Monoclinic TaTi3Cu6Ga2 from first principles

TaTi3Cu6Ga2 was derived from Ti2Cu3Al (Cmmm; itself made from TiCu by substitution) by replacing Al by Ga, then replacing 25% of the Ti by Ta in an ordered pattern.

Structure relaxed by r2SCAN in our DFT code. Relaxed separately: the hybrid HSE06 (our DFT code) and PBEsol (our DFT code).

Computing times, on virtual CPUs of a shared AMD EPYC server
Method | k-points | One run
r2SCAN (our DFT code) | 7×7×6 | 4 min on 2 CPUs
r2SCAN (VASP) | 7×7×6 | not given
PBEsol (our DFT code) | 7×7×6 | 3.6 min on 2 CPUs
v2-sregTM (VASP) | 7×7×6 | not given
r2SCAN (our DFT code, second run) | 7×7×6 | 2.7 min on 2 CPUs
HSE06 (our DFT code) | 7×7×6 | 3.4 min on 16 CPUs
One run is the wall time to compute the 12-atom cell from scratch, at fixed geometry with those k-points, plus any analysis of its bands, orbitals and charges, which differs between methods.

r2SCAN tends to overstate a metal's moments. HSE06 tends to make a metal's bands too wide and its moments too large, so a GGA is often nearer to measurement. The density of states is a broadened average over interpolated bands, and can be 20% or more from the value at the Fermi level itself. Bulk TaTi3Cu6Ga2 was computed with parallel spins. At its relaxed geometry under PBEsol, the lower of two antiparallel starts ends within 15 meV per magnetic atom, so the true order is left open. That test may not hold for r2SCAN, which finds much larger moments.

Property | r2SCAN | HSE06 | PBEsol
Formation energy (eV/atom) | −0.078 | n/a | −0.072
Spin moment per atom (μB) | 0.36 | 0.46 | 0.16
Volume per atom (Å³) | 14.04 | n/a | 13.75
Density of states within 0.4 eV of E_F (states/eV per atom) | 0.67 | 0.41 | 0.96

It has no band gap in r2SCAN. It has none in HSE06 either.

At 0 K, the machine-learned potential PET-OMat-S finds no imaginary vibration in a supercell of 48 atoms. Its r2SCAN energy of mixing from Ti2Cu3Ga and Ta2Cu3Ga in the Cmmm structure is +11 meV/atom.

The crystal is monoclinic (Cm). Its primitive cell in fractional coordinates:
a, b, c = 5.363, 5.363, 6.175 Å; α, β, γ = 103.16°, 76.84°, 92.95°
Ga 0.9988 0.0012 0.0004
Ga 0.502 0.498 0.9962
Ta 0.1693 0.8307 0.3297
Ti 0.6652 0.3348 0.3324
Ti 0.332 0.668 0.6724
Ti 0.8331 0.1669 0.6671
Cu 0.5022 0.0027 0.0009
Cu 0.9973 0.4978 0.0009
Cu 0.3328 0.1659 0.6668
Cu 0.8341 0.6672 0.6668
Cu 0.6672 0.8339 0.3333
Cu 0.1661 0.3328 0.3333